Relaxed structures: RuSi

A uniaxial stress strained RuSi along [110]. Positive strain is tensile. The atoms and the rest of the lattice relaxed, so that the only stress is the imposed one.

RuSi (Pm-3m), -1% uniaxial strain along [110], relaxed in PBE (VASP):
{"group": "Cmmm", "cell": {"a": 4.111, "b": 4.179, "c": 2.94}, "sites": [["Ru", "2a", 0, 0, 0], ["Si", "2c", 0, 0.5, 0.5]]}

RuSi (Pm-3m), -2% uniaxial strain along [110], relaxed in PBE (VASP):
{"group": "Cmmm", "cell": {"a": 4.069, "b": 4.204, "c": 2.944}, "sites": [["Ru", "2a", 0, 0, 0], ["Si", "2c", 0, 0.5, 0.5]]}

RuSi (Pm-3m), -3% uniaxial strain along [110], relaxed in PBE (VASP):
{"group": "Cmmm", "cell": {"a": 4.028, "b": 4.228, "c": 2.95}, "sites": [["Ru", "2a", 0, 0, 0], ["Si", "2c", 0, 0.5, 0.5]]}

RuSi (Pm-3m), -3% uniaxial strain along [110], other dimensions held, relaxed in PBE (VASP):
{"group": "Cmmm", "cell": {"a": 4.028, "b": 4.152, "c": 2.936}, "sites": [["Ru", "2a", 0, 0, 0], ["Si", "2c", 0, 0.5, 0.5]]}
